Relaxed structures: CoNi

Films of CoNi with (110) faces were cut to different thicknesses. Each has the bulk's composition, and bare surfaces. Indices refer to the conventional cell of the ordered crystal (P4/mmm). On the cubic axes of the simpler crystal in which Co and Ni aren't told apart, (110) is of the type {100}. The in-plane lattice was held at the bulk's, and all atoms relaxed.

The (110) surface of CoNi (P4/mmm), 10.3 Å film, spin-polarized, relaxed in LDA (SIESTA):
12
Lattice="3.4805 0 0 0 3.3936 0 0 0 21.5733" pbc="T T F"
Ni 1.74 0 6.599
Co 0 1.697 6.585
Co 0 0 8.195
Ni 1.74 1.697 8.243
Ni 1.74 0 9.942
Co 0 1.697 9.954
Co 0 0 11.62
Ni 1.74 1.697 11.631
Ni 1.74 0 13.331
Co 0 1.697 13.378
Co 0 0 14.989
Ni 1.74 1.697 14.974
